Relaxed structures: K2Li2ZrSe4

In K2Li2ZrSe4, every Li atom was replaced by Na or Ag. Each began in the structure of K2Li2ZrSe4, and the atoms and the lattice relaxed within its symmetry.

K2Li2ZrSe4 (C2/m), relaxed in r2SCAN (our DFT code):
{"group": "C2/m", "cell": {"a": 15.013, "b": 4.057, "c": 7.708, "beta": 110.23}, "sites": [["K", "4i", 0.1377, 0, 0.5612], ["Li", "4i", 0.1807, 0.5, 0.9845], ["Se", "4i", 0.0139, 0.5, 0.769], ["Se", "4i", 0.1911, 0, 0.1745], ["Zr", "2a", 0, 0, 0]]}

K2Li2ZrSe4 (C2/m), relaxed in LDA (GPAW):
{"group": "C2/m", "cell": {"a": 14.656, "b": 3.955, "c": 7.469, "beta": 110.02}, "sites": [["K", "4i", 0.1372, 0, 0.5632], ["Li", "4i", 0.1803, 0.5, 0.9827], ["Se", "4i", 0.013, 0.5, 0.7632], ["Se", "4i", 0.1921, 0, 0.1801], ["Zr", "2a", 0, 0, 0]]}

K2Na2ZrSe4 (C2/m), relaxed in PBEsol (our DFT code):
{"group": "C2/m", "cell": {"a": 16.609, "b": 4.157, "c": 8.696, "beta": 120.82}, "sites": [["K", "4i", 0.1637, 0, 0.7966], ["Na", "4i", 0.1659, 0.5, 0.4041], ["Se", "4i", 0.0233, 0.5, 0.8184], ["Se", "4i", 0.1896, 0, 0.2147], ["Zr", "2a", 0, 0, 0]]}

K2Ag2ZrSe4 (C2/m), relaxed in PBEsol (our DFT code):
{"group": "C2/m", "cell": {"a": 14.977, "b": 4.027, "c": 7.792, "beta": 109.97}, "sites": [["Ag", "4i", 0.1794, 0.5, 0.9773], ["K", "4i", 0.1357, 0, 0.5758], ["Se", "4i", 0.0054, 0.5, 0.7629], ["Se", "4i", 0.1894, 0, 0.2013], ["Zr", "2a", 0, 0, 0]]}

K2Ag2ZrSe4 (C2/m), relaxed in LDA (GPAW):
{"group": "C2/m", "cell": {"a": 14.769, "b": 3.962, "c": 7.645, "beta": 110.19}, "sites": [["Ag", "4i", 0.1794, 0.5, 0.9772], ["K", "4i", 0.1343, 0, 0.5751], ["Se", "4i", 0.005, 0.5, 0.7587], ["Se", "4i", 0.191, 0, 0.206], ["Zr", "2a", 0, 0, 0]]}
